Relaxed structures: NaIn

Films of NaIn with (001) faces were cut to different thicknesses. Each has the bulk's composition, and bare surfaces. The in-plane lattice was held at the bulk's, and all atoms relaxed.

The (001) surface of NaIn (Fd-3m), 3.7 Å film, relaxed in PBE (VASP):
4
Lattice="5.2761 0 0 0 5.2761 0 0 0 14.8582" pbc="T T F"
Na 2.638 0 6.115
In 0 2.638 6.738
In 0 0 8.121
Na 2.638 2.638 8.744

The (001) surface of NaIn (Fd-3m), 5.6 Å film, relaxed in PBE (VASP):
6
Lattice="5.2761 0 0 0 5.2761 0 0 0 16.7164" pbc="T T F"
Na 2.638 0 6.159
In 0 2.638 6.608
In 0 0 8.358
Na 2.638 2.638 8.358
In 2.638 0 10.108
Na 0 2.638 10.557

The (001) surface of NaIn (Fd-3m), 7.4 Å film, relaxed in PBE (VASP):
8
Lattice="5.2761 0 0 0 5.2761 0 0 0 18.5746" pbc="T T F"
Na 2.638 0 5.973
In 0 2.638 6.506
In 0 0 8.177
Na 2.638 2.638 8.352
Na 0 2.638 10.222
In 2.638 0 10.398
In 2.638 2.638 12.068
Na 0 0 12.602

The (001) surface of NaIn (Fd-3m), 9.3 Å film, relaxed in PBE (VASP):
10
Lattice="5.2761 0 0 0 5.2761 0 0 0 20.4328" pbc="T T F"
Na 2.638 0 6.063
In 0 2.638 6.52
In 0 0 8.233
Na 2.638 2.638 8.297
In 2.638 0 10.216
Na 0 2.638 10.216
Na 0 0 12.136
In 2.638 2.638 12.2
In 0 2.638 13.913
Na 2.638 0 14.369
